Crystal record: Ca2AuGaO4 (P4/mmm)

The starting structure is that of SrFeO2 (P4/mmm), with Sr replaced by Ca and Fe replaced by equal parts of Au and Ga in one ordered arrangement.

Structure relaxed by PBE in the program VASP. Relaxed separately: the machine-learned potential MACE-MPA-0.

Computing times, on virtual CPUs of a shared server
Method | k-points | One run
PBE (VASP) | 10×10×6 | 4.2 min on 2 CPUs
LAK (VASP) | 10×10×6 | 6.5 min on 6 CPUs
MACE-MPA-0 | n/a | under 1 s on 1 CPU
One run is the wall time to compute the 8-atom cell from scratch, at fixed geometry with those k-points, plus any analysis of its bands, orbitals and charges, which differs between methods.

A machine-learned potential finds that this structure, once disturbed, distorts and gains at least 154 meV per atom. The density of states is a broadened average over interpolated bands, and can be 20% or more from the value at the Fermi level itself.

Property | Method and value
Formation energy (eV/atom) | PBE gives −1.681, MACE-MPA-0 gives −1.827
Volume per atom (Å³) | PBE gives 13.74, MACE-MPA-0 gives 13.53
Bulk modulus (GPa) | MACE-MPA-0 gives 98
Density of states at E_F (states/eV per atom) | PBE gives 0.15

It has no band gap in PBE.

At 0 K, MACE-MPA-0 finds it unstable, with imaginary vibration at the zone centre (down to 141i cm⁻¹).

The crystal is tetragonal (P4/mmm). Its primitive cell in JSON:
{"lattice_angstrom": [[4.1509, 0.0, 0.0], [0.0, 4.1509, 0.0], [0.0, 0.0, 6.3788]], "species": ["O", "O", "O", "O", "Ca", "Ca", "Ga", "Au"], "fractional": [[0.5, 0.0, 0.0], [0.0, 0.5, 0.0], [0.5, 0.0, 0.5], [0.0, 0.5, 0.5], [0.5, 0.5, 0.2481], [0.5, 0.5, 0.7519], [0.0, 0.0, 0.5], [0.0, 0.0, 0.0]]}